Relaxed structures: Mg3Sb2

In Mg3Sb2, one Mg atom in 27 (7-fold site) was replaced by Li, Ga or In. All runs used one cell of 45 atoms, in which the atoms and the lattice relaxed.

Mg3Sb2 (P-3m1), relaxed in PBEsol+D3(BJ)-ATM (our DFT code):
{"group": "P-3m1", "cell": {"a": 4.495, "c": 7.053}, "sites": [["Mg", "1a", 0, 0, 0], ["Mg", "2d", "1/3", "2/3", 0.3676], ["Sb", "2d", "1/3", "2/3", 0.778]]}

Li substituting for Mg (7-fold site) in Mg3Sb2 (P-3m1), 1 in 27, relaxed in r2SCAN (our DFT code):
{"group": "R3m", "cell": {"a": 13.697, "c": 21.643}, "sites": [["Li", "3a", 0, 0, 0.1004], ["Mg", "3a", 0, 0, 0.4347], ["Mg", "3a", 0, 0, 0.7672], ["Mg", "9b", 0.1088, 0.2176, 0.2203], ["Mg", "9b", 0.1091, 0.5546, 0.5536], ["Mg", "9b", 0.1092, 0.5546, 0.2229], ["Mg", "9b", 0.2157, 0.1078, 0.0127], ["Mg", "9b", 0.2215, 0.4431, 0.3435], ["Mg", "9b", 0.2218, 0.4436, 0.0111], ["Mg", "18c", 0.0022, 0.3343, 0.7673], ["Sb", "3a", 0, 0, 0.2999], ["Sb", "3a", 0, 0, 0.6318], ["Sb", "3a", 0, 0, 0.9609], ["Sb", "9b", 0.2204, 0.1102, 0.1471], ["Sb", "9b", 0.2218, 0.4436, 0.4786], ["Sb", "9b", 0.2218, 0.4436, 0.1466], ["Sb", "18c", 0.0018, 0.3344, 0.632]]}

Li substituting for Mg (7-fold site) in Mg3Sb2 (P-3m1), 1 in 27, relaxed in PBEsol (VASP):
{"group": "R3m", "cell": {"a": 13.657, "c": 21.441}, "sites": [["Li", "3a", 0, 0, 0.0996], ["Mg", "3a", 0, 0, 0.4345], ["Mg", "3a", 0, 0, 0.7671], ["Mg", "9b", 0.1084, 0.5542, 0.5532], ["Mg", "9b", 0.1096, 0.2192, 0.2213], ["Mg", "9b", 0.1099, 0.555, 0.2227], ["Mg", "9b", 0.2152, 0.1076, 0.0128], ["Mg", "9b", 0.2215, 0.443, 0.3439], ["Mg", "9b", 0.2218, 0.4436, 0.0116], ["Mg", "18c", 0.0026, 0.3345, 0.767], ["Sb", "3a", 0, 0, 0.2984], ["Sb", "3a", 0, 0, 0.6303], ["Sb", "3a", 0, 0, 0.9587], ["Sb", "9b", 0.2191, 0.1095, 0.1485], ["Sb", "9b", 0.2217, 0.4433, 0.4802], ["Sb", "9b", 0.2218, 0.4435, 0.1483], ["Sb", "18c", 0.0019, 0.3345, 0.6303]]}

Li substituting for Mg (7-fold site) in Mg3Sb2 (P-3m1), 1 in 27, relaxed in PBEsol+D3(BJ)-ATM (our DFT code):
{"group": "R3m", "cell": {"a": 13.51, "c": 20.948}, "sites": [["Li", "3a", 0, 0, 0.0993], ["Mg", "3a", 0, 0, 0.4348], ["Mg", "3a", 0, 0, 0.7679], ["Mg", "9b", 0.1074, 0.5537, 0.553], ["Mg", "9b", 0.1099, 0.2199, 0.2217], ["Mg", "9b", 0.1107, 0.5553, 0.2226], ["Mg", "9b", 0.2154, 0.1077, 0.0119], ["Mg", "9b", 0.2215, 0.443, 0.3436], ["Mg", "9b", 0.2219, 0.4438, 0.0112], ["Mg", "18c", 0.0029, 0.3348, 0.7677], ["Sb", "3a", 0, 0, 0.2974], ["Sb", "3a", 0, 0, 0.6301], ["Sb", "3a", 0, 0, 0.9573], ["Sb", "9b", 0.2173, 0.1086, 0.1487], ["Sb", "9b", 0.2217, 0.4434, 0.4814], ["Sb", "9b", 0.2218, 0.4435, 0.149], ["Sb", "18c", 0.0019, 0.3345, 0.6296]]}

Ga substituting for Mg (7-fold site) in Mg3Sb2 (P-3m1), 1 in 27, relaxed in r2SCAN (our DFT code) (doubtful):
{"group": "R3m", "cell": {"a": 13.708, "c": 21.652}, "sites": [["Ga", "3a", 0, 0, 0.0942], ["Mg", "3a", 0, 0, 0.4336], ["Mg", "3a", 0, 0, 0.7675], ["Mg", "9b", 0.11, 0.555, 0.8899], ["Mg", "9b", 0.1106, 0.2212, 0.5557], ["Mg", "9b", 0.111, 0.5555, 0.5562], ["Mg", "9b", 0.2217, 0.1108, 0.3449], ["Mg", "9b", 0.2221, 0.111, 0.0099], ["Mg", "9b", 0.2221, 0.4442, 0.3447], ["Mg", "18c", 0, 0.3318, 0.1007], ["Sb", "3a", 0, 0, 0.298], ["Sb", "3a", 0, 0, 0.6323], ["Sb", "3a", 0, 0, 0.9626], ["Sb", "9b", 0.2136, 0.1068, 0.1446], ["Sb", "9b", 0.2219, 0.1109, 0.4799], ["Sb", "9b", 0.2221, 0.4441, 0.48], ["Sb", "18c", 0.0006, 0.3336, 0.965]]}

Ga substituting for Mg (7-fold site) in Mg3Sb2 (P-3m1), 1 in 27, relaxed in PBEsol (VASP):
{"group": "R3m", "cell": {"a": 13.688, "c": 21.39}, "sites": [["Ga", "3a", 0, 0, 0.0928], ["Mg", "3a", 0, 0, 0.4336], ["Mg", "3a", 0, 0, 0.7678], ["Mg", "9b", 0.1091, 0.5545, 0.5558], ["Mg", "9b", 0.1098, 0.5549, 0.89], ["Mg", "9b", 0.1106, 0.2212, 0.5559], ["Mg", "9b", 0.2214, 0.1107, 0.3453], ["Mg", "9b", 0.2221, 0.111, 0.0094], ["Mg", "9b", 0.2221, 0.4442, 0.3449], ["Mg", "18c", 0, 0.3317, 0.1008], ["Sb", "3a", 0, 0, 0.2961], ["Sb", "3a", 0, 0, 0.6309], ["Sb", "3a", 0, 0, 0.9604], ["Sb", "9b", 0.212, 0.106, 0.1459], ["Sb", "9b", 0.2217, 0.1109, 0.4819], ["Sb", "9b", 0.222, 0.4441, 0.4821], ["Sb", "18c", 0.0008, 0.3339, 0.9633]]}

Ga substituting for Mg (7-fold site) in Mg3Sb2 (P-3m1), 1 in 27, relaxed in PBEsol+D3(BJ)-ATM (our DFT code):
{"group": "R3m", "cell": {"a": 13.513, "c": 21.01}, "sites": [["Ga", "3a", 0, 0, 0.0925], ["Mg", "3a", 0, 0, 0.4338], ["Mg", "3a", 0, 0, 0.7678], ["Mg", "9b", 0.108, 0.554, 0.5553], ["Mg", "9b", 0.1096, 0.5548, 0.8901], ["Mg", "9b", 0.1107, 0.2213, 0.5561], ["Mg", "9b", 0.2214, 0.1107, 0.3453], ["Mg", "9b", 0.2218, 0.1109, 0.0093], ["Mg", "9b", 0.2221, 0.4442, 0.3449], ["Mg", "18c", 0.0017, 0.335, 0.7676], ["Sb", "3a", 0, 0, 0.2956], ["Sb", "3a", 0, 0, 0.6304], ["Sb", "3a", 0, 0, 0.9591], ["Sb", "9b", 0.2122, 0.1061, 0.1465], ["Sb", "9b", 0.2218, 0.1109, 0.4826], ["Sb", "9b", 0.222, 0.444, 0.4827], ["Sb", "18c", 0.0008, 0.3339, 0.9628]]}

In substituting for Mg (7-fold site) in Mg3Sb2 (P-3m1), 1 in 27, relaxed in r2SCAN (our DFT code):
{"group": "R3m", "cell": {"a": 13.72, "c": 21.78}, "sites": [["In", "3a", 0, 0, 0.0961], ["Mg", "3a", 0, 0, 0.4326], ["Mg", "3a", 0, 0, 0.7669], ["Mg", "9b", 0.1083, 0.5541, 0.8905], ["Mg", "9b", 0.1106, 0.2213, 0.5554], ["Mg", "9b", 0.1108, 0.2216, 0.8898], ["Mg", "9b", 0.2212, 0.4424, 0.6771], ["Mg", "9b", 0.2217, 0.1108, 0.6786], ["Mg", "9b", 0.2218, 0.1109, 0.3445], ["Mg", "18c", 0.0003, 0.3328, 0.433], ["Sb", "3a", 0, 0, 0.2975], ["Sb", "3a", 0, 0, 0.6322], ["Sb", "3a", 0, 0, 0.9612], ["Sb", "9b", 0.2218, 0.4436, 0.813], ["Sb", "9b", 0.2218, 0.1109, 0.4791], ["Sb", "9b", 0.2219, 0.1109, 0.8132], ["Sb", "18c", 0.0002, 0.3331, 0.2986]]}

In substituting for Mg (7-fold site) in Mg3Sb2 (P-3m1), 1 in 27, relaxed in PBEsol (VASP):
{"group": "R3m", "cell": {"a": 13.723, "c": 21.444}, "sites": [["In", "3a", 0, 0, 0.0966], ["Mg", "3a", 0, 0, 0.4327], ["Mg", "3a", 0, 0, 0.7676], ["Mg", "9b", 0.109, 0.5545, 0.8899], ["Mg", "9b", 0.1106, 0.2212, 0.5557], ["Mg", "9b", 0.1111, 0.5555, 0.5564], ["Mg", "9b", 0.2213, 0.4425, 0.6765], ["Mg", "9b", 0.2216, 0.1108, 0.3443], ["Mg", "9b", 0.2217, 0.1109, 0.6784], ["Mg", "18c", 0.0003, 0.3326, 0.4334], ["Sb", "3a", 0, 0, 0.2952], ["Sb", "3a", 0, 0, 0.6306], ["Sb", "3a", 0, 0, 0.959], ["Sb", "9b", 0.2216, 0.1108, 0.4812], ["Sb", "9b", 0.2218, 0.4437, 0.8147], ["Sb", "9b", 0.2221, 0.111, 0.8155], ["Sb", "18c", 0.0003, 0.334, 0.9634]]}

In substituting for Mg (7-fold site) in Mg3Sb2 (P-3m1), 1 in 27, relaxed in PBEsol+D3(BJ)-ATM (our DFT code):
{"group": "R3m", "cell": {"a": 13.495, "c": 21.216}, "sites": [["In", "3a", 0, 0, 0.0948], ["Mg", "3a", 0, 0, 0.4323], ["Mg", "3a", 0, 0, 0.7664], ["Mg", "9b", 0.1094, 0.5547, 0.89], ["Mg", "9b", 0.1105, 0.5552, 0.5564], ["Mg", "9b", 0.1108, 0.2216, 0.5556], ["Mg", "9b", 0.2214, 0.4429, 0.6775], ["Mg", "9b", 0.2217, 0.1109, 0.6791], ["Mg", "9b", 0.2219, 0.1109, 0.345], ["Mg", "18c", 0.0003, 0.333, 0.4327], ["Sb", "3a", 0, 0, 0.2955], ["Sb", "3a", 0, 0, 0.6299], ["Sb", "3a", 0, 0, 0.9583], ["Sb", "9b", 0.2217, 0.1108, 0.8156], ["Sb", "9b", 0.222, 0.111, 0.4814], ["Sb", "9b", 0.2222, 0.4444, 0.8155], ["Sb", "18c", 0.0001, 0.3336, 0.9631]]}
